Relaxed structures: Fe2PtAu

Films of Fe2PtAu with (110) faces were cut to different thicknesses. Each has the bulk's composition, and bare surfaces. The in-plane lattice was held at the bulk's, and all atoms relaxed.

The (110) surface of Fe2PtAu (P4/mmm), 3.8 Å film, spin-polarized, relaxed in PBEsol (VASP):
8
Lattice="7.5697 0 0 0 3.8325 0 0 0 14.9122" pbc="T T F"
Au 3.785 0 6.437
Pt 0 0 6.527
Fe 1.815 1.916 6.656
Fe 5.754 1.916 6.656
Fe 1.815 0 8.256
Fe 5.754 0 8.256
Pt 0 1.916 8.385
Au 3.785 1.916 8.475

The (110) surface of Fe2PtAu (P4/mmm), 5.7 Å film, spin-polarized, relaxed in PBEsol (VASP):
12
Lattice="7.5697 0 0 0 3.8325 0 0 0 16.8245" pbc="T T F"
Au 3.785 0 6.431
Pt 0 0 6.563
Fe 1.794 1.916 6.585
Fe 5.776 1.916 6.585
Fe 1.848 0 8.412
Fe 5.722 0 8.412
Pt 0 1.916 8.412
Au 3.785 1.916 8.412
Fe 1.794 1.916 10.239
Fe 5.776 1.916 10.239
Pt 0 0 10.262
Au 3.785 0 10.393

The (110) surface of Fe2PtAu (P4/mmm), 7.6 Å film, spin-polarized, relaxed in PBEsol (VASP):
16
Lattice="7.5697 0 0 0 3.8325 0 0 0 18.7367" pbc="T T F"
Au 3.785 0 6.406
Pt 0 0 6.574
Fe 1.781 1.916 6.602
Fe 5.788 1.916 6.602
Fe 1.857 0 8.359
Fe 5.712 0 8.359
Pt 0 1.916 8.441
Au 3.785 1.916 8.395
Pt 0 0 10.295
Au 3.785 0 10.341
Fe 1.857 1.916 10.378
Fe 5.712 1.916 10.378
Fe 1.781 0 12.135
Fe 5.788 0 12.135
Pt 0 1.916 12.163
Au 3.785 1.916 12.331
